Relaxed structures: CdZnSeTe

The amount of In in CdZnSeTe was varied, by putting it in place of one Cd atom in cells of 32 and 16 atoms. In each cell the atoms and the lattice relaxed.

In substituting for Cd in CdZnSeTe (Pmm2), 12.5% In, relaxed in r2SCAN (VASP):
{"group": "Fmm2", "cell": {"a": 17.166, "b": 17.476, "c": 12.366}, "sites": [["Cd", "4a", 0, 0, 0.0088], ["Cd", "8b", 0.25, 0.25, 0.011], ["Cd", "8c", 0, 0.2473, 0.0083], ["Cd", "8d", 0.2498, 0, 0.01], ["In", "4a", 0, 0, 0.5153], ["Se", "8c", 0, 0.1239, 0.1348], ["Se", "8c", 0, 0.1295, 0.6377], ["Se", "16e", 0.2498, 0.1247, 0.6349], ["Te", "8d", 0.1251, 0, 0.361], ["Te", "8d", 0.1252, 0, 0.8624], ["Te", "16e", 0.1255, 0.2493, 0.3633], ["Zn", "16e", 0.1248, 0.1257, 0.2399], ["Zn", "16e", 0.1261, 0.1258, 0.7433]]}

In substituting for Cd in CdZnSeTe (Pmm2), 12.5% In, relaxed in PBEsol (VASP):
{"group": "Fmm2", "cell": {"a": 17.062, "b": 17.338, "c": 12.262}, "sites": [["Cd", "4a", 0, 0, 0.0088], ["Cd", "8b", 0.25, 0.25, 0.0107], ["Cd", "8c", 0, 0.2476, 0.0083], ["Cd", "8d", 0.2494, 0, 0.0104], ["In", "4a", 0, 0, 0.5138], ["Se", "8c", 0, 0.1241, 0.1348], ["Se", "8c", 0, 0.1285, 0.6369], ["Se", "16e", 0.2497, 0.1248, 0.1349], ["Te", "8d", 0.1252, 0, 0.8627], ["Te", "8d", 0.1255, 0, 0.3618], ["Te", "16e", 0.1255, 0.2497, 0.3636], ["Zn", "16e", 0.1246, 0.126, 0.2404], ["Zn", "16e", 0.1266, 0.1255, 0.7427]]}

In substituting for Cd in CdZnSeTe (Pmm2), 12.5% In, relaxed in LDA (CP2K):
{"group": "Fmm2", "cell": {"a": 16.914, "b": 17.207, "c": 12.167}, "sites": [["Cd", "4a", 0, 0, 0.0089], ["Cd", "8b", 0.25, 0.25, 0.011], ["Cd", "8c", 0, 0.2473, 0.0086], ["Cd", "8d", 0.2495, 0, 0.0104], ["In", "4a", 0, 0, 0.5143], ["Se", "8c", 0, 0.1239, 0.135], ["Se", "8c", 0, 0.1293, 0.6375], ["Se", "16e", 0.2497, 0.1248, 0.135], ["Te", "8d", 0.1252, 0, 0.8623], ["Te", "8d", 0.1256, 0, 0.361], ["Te", "16e", 0.1255, 0.2497, 0.3633], ["Zn", "16e", 0.1246, 0.126, 0.2403], ["Zn", "16e", 0.1265, 0.1256, 0.7427]]}

In substituting for Cd in CdZnSeTe (Pmm2), 25% In, relaxed in r2SCAN (VASP):
16
Lattice="-8.5751 0 0 4.2875 4.3927 6.21 -4.2875 4.3927 -6.21" pbc="T T T"
Te -8.591 4.393 -3.264
Te -4.272 4.393 -3.264
Cd -6.431 4.393 -1.444
In -2.144 4.393 -1.308
Se -6.431 2.192 0.098
Se -6.431 6.593 0.098
Se -2.144 2.095 0.176
Se -2.144 6.691 0.176
Zn -4.312 2.187 1.45
Zn 0.024 2.187 1.45
Zn -4.312 6.599 1.45
Zn 0.024 6.599 1.45
Te -4.284 4.393 2.927
Te -0.003 4.393 2.927
Cd 2.144 4.393 4.737
Cd -2.144 4.393 4.759

In substituting for Cd in CdZnSeTe (Pmm2), 25% In, relaxed in PBEsol (VASP):
16
Lattice="-8.5431 0 0 4.2716 4.3511 6.1536 -4.2716 4.3511 -6.1536" pbc="T T T"
Te -8.525 4.351 -3.243
Te -4.29 4.351 -3.243
Cd -6.407 4.351 -1.402
In -2.136 4.351 -1.367
Se -6.407 2.169 0.107
Se -6.407 6.533 0.107
Se -2.136 2.116 0.162
Se -2.136 6.587 0.162
Zn -4.301 2.188 1.433
Zn 0.03 2.188 1.433
Zn -4.301 6.514 1.433
Zn 0.03 6.514 1.433
Te -4.269 4.351 2.927
Te -0.003 4.351 2.927
Cd -2.136 4.351 4.726
Cd 2.136 4.351 4.71

In substituting for Cd in CdZnSeTe (Pmm2), 25% In, relaxed in LDA (CP2K):
16
Lattice="-8.4751 0 0 4.2375 4.3175 6.1039 -4.2375 4.3175 -6.1039" pbc="T T T"
Te -8.471 4.318 -3.215
Te -4.242 4.318 -3.215
Cd -6.356 4.318 -1.401
In -2.119 4.318 -1.335
Se -6.356 2.154 0.105
Se -6.356 6.481 0.105
Se -2.119 2.088 0.168
Se -2.119 6.547 0.168
Zn -4.266 2.166 1.419
Zn 0.028 2.166 1.419
Zn -4.266 6.469 1.419
Zn 0.028 6.469 1.419
Te -4.236 4.318 2.896
Te -0.002 4.318 2.896
Cd -2.119 4.318 4.687
Cd 2.119 4.318 4.672
